Relaxed structures: Ti2Mo2SeTe7

In Ti2Mo2SeTe7, one Te atom in 21 (site 2 of 7) was replaced by P or Bi. All runs used one cell of 36 atoms, in which the atoms and the lattice relaxed.

Ti2Mo2SeTe7 (P3m1), relaxed in r2SCAN+rVV10:
{"group": "P3m1", "cell": {"a": 3.604, "c": 27.764}, "sites": [["Mo", "1b", "1/3", "2/3", 0.377], ["Mo", "1b", "1/3", "2/3", 0.8678], ["Se", "1c", "2/3", "1/3", 0.8123], ["Te", "1b", "1/3", "2/3", 0.0578], ["Te", "1b", "1/3", "2/3", 0.1877], ["Te", "1b", "1/3", "2/3", 0.5645], ["Te", "1b", "1/3", "2/3", 0.6944], ["Te", "1c", "2/3", "1/3", 0.3131], ["Te", "1c", "2/3", "1/3", 0.4407], ["Te", "1c", "2/3", "1/3", 0.9324], ["Ti", "1c", "2/3", "1/3", 0.1229], ["Ti", "1c", "2/3", "1/3", 0.6295]]}

Ti2Mo2SeTe7 (P3m1), relaxed in rVV10:
{"group": "P3m1", "cell": {"a": 3.652, "c": 27.776}, "sites": [["Mo", "1b", "1/3", "2/3", 0.1322], ["Mo", "1b", "1/3", "2/3", 0.6231], ["Se", "1c", "2/3", "1/3", 0.1886], ["Te", "1b", "1/3", "2/3", 0.3047], ["Te", "1b", "1/3", "2/3", 0.4363], ["Te", "1b", "1/3", "2/3", 0.8114], ["Te", "1b", "1/3", "2/3", 0.9432], ["Te", "1c", "2/3", "1/3", 0.0664], ["Te", "1c", "2/3", "1/3", 0.5583], ["Te", "1c", "2/3", "1/3", 0.6882], ["Ti", "1c", "2/3", "1/3", 0.3705], ["Ti", "1c", "2/3", "1/3", 0.8772]]}

P substituting for Te (site 2 of 7) in Ti2Mo2SeTe7 (P3m1), 1 in 21, relaxed in r2SCAN+rVV10:
{"group": "P31m", "cell": {"a": 6.251, "c": 27.687}, "sites": [["Mo", "1a", 0, 0, 0.1326], ["Mo", "1a", 0, 0, 0.6252], ["Mo", "2b", "1/3", "2/3", 0.1319], ["Mo", "2b", "1/3", "2/3", 0.6259], ["P", "1a", 0, 0, 0.9079], ["Se", "3c", 0, 0.334, 0.1878], ["Te", "1a", 0, 0, 0.3067], ["Te", "1a", 0, 0, 0.4368], ["Te", "1a", 0, 0, 0.8154], ["Te", "2b", "1/3", "2/3", 0.3067], ["Te", "2b", "1/3", "2/3", 0.4368], ["Te", "2b", "1/3", "2/3", 0.8099], ["Te", "2b", "1/3", "2/3", 0.9441], ["Te", "3c", 0, 0.3315, 0.6894], ["Te", "3c", 0, 0.3317, 0.0676], ["Te", "3c", 0, 0.3342, 0.5616], ["Ti", "3c", 0, 0.3333, 0.3717], ["Ti", "3c", 0, 0.36, 0.8768]]}

P substituting for Te (site 2 of 7) in Ti2Mo2SeTe7 (P3m1), 1 in 21, relaxed in rVV10:
{"group": "P31m", "cell": {"a": 6.334, "c": 27.72}, "sites": [["Mo", "1a", 0, 0, 0.1327], ["Mo", "1a", 0, 0, 0.6248], ["Mo", "2b", "1/3", "2/3", 0.1319], ["Mo", "2b", "1/3", "2/3", 0.6256], ["P", "1a", 0, 0, 0.9091], ["Se", "3c", 0, 0.3341, 0.1887], ["Te", "1a", 0, 0, 0.3056], ["Te", "1a", 0, 0, 0.4375], ["Te", "1a", 0, 0, 0.8146], ["Te", "2b", "1/3", "2/3", 0.3056], ["Te", "2b", "1/3", "2/3", 0.4374], ["Te", "2b", "1/3", "2/3", 0.8099], ["Te", "2b", "1/3", "2/3", 0.9456], ["Te", "3c", 0, 0.3314, 0.6902], ["Te", "3c", 0, 0.3314, 0.0664], ["Te", "3c", 0, 0.3342, 0.5602], ["Ti", "3c", 0, 0.3333, 0.3715], ["Ti", "3c", 0, 0.3583, 0.8775]]}

Bi substituting for Te (site 2 of 7) in Ti2Mo2SeTe7 (P3m1), 1 in 21, relaxed in r2SCAN+rVV10:
{"group": "P31m", "cell": {"a": 6.186, "c": 28.145}, "sites": [["Bi", "1a", 0, 0, 0.0496], ["Mo", "1a", 0, 0, 0.3776], ["Mo", "1a", 0, 0, 0.8662], ["Mo", "2b", "1/3", "2/3", 0.3776], ["Mo", "2b", "1/3", "2/3", 0.8658], ["Se", "3c", 0, 0.667, 0.8107], ["Te", "1a", 0, 0, 0.1904], ["Te", "1a", 0, 0, 0.5643], ["Te", "1a", 0, 0, 0.6934], ["Te", "2b", "1/3", "2/3", 0.0594], ["Te", "2b", "1/3", "2/3", 0.1908], ["Te", "2b", "1/3", "2/3", 0.5643], ["Te", "2b", "1/3", "2/3", 0.6934], ["Te", "3c", 0, 0.6659, 0.9299], ["Te", "3c", 0, 0.6666, 0.441], ["Te", "3c", 0, 0.6668, 0.3143], ["Ti", "3c", 0, 0.6667, 0.6288], ["Ti", "3c", 0, 0.6671, 0.1273]]}

Bi substituting for Te (site 2 of 7) in Ti2Mo2SeTe7 (P3m1), 1 in 21, relaxed in rVV10:
{"group": "P31m", "cell": {"a": 6.266, "c": 28.243}, "sites": [["Bi", "1a", 0, 0, 0.0486], ["Mo", "1a", 0, 0, 0.3779], ["Mo", "1a", 0, 0, 0.8657], ["Mo", "2b", "1/3", "2/3", 0.3778], ["Mo", "2b", "1/3", "2/3", 0.8653], ["Se", "3c", 0, 0.667, 0.8095], ["Te", "1a", 0, 0, 0.1913], ["Te", "1a", 0, 0, 0.5635], ["Te", "1a", 0, 0, 0.6942], ["Te", "2b", "1/3", "2/3", 0.0586], ["Te", "2b", "1/3", "2/3", 0.1918], ["Te", "2b", "1/3", "2/3", 0.5635], ["Te", "2b", "1/3", "2/3", 0.6942], ["Te", "3c", 0, 0.6659, 0.9305], ["Te", "3c", 0, 0.6666, 0.4422], ["Te", "3c", 0, 0.6668, 0.3136], ["Ti", "3c", 0, "2/3", 0.6288], ["Ti", "3c", 0, 0.6667, 0.1276]]}
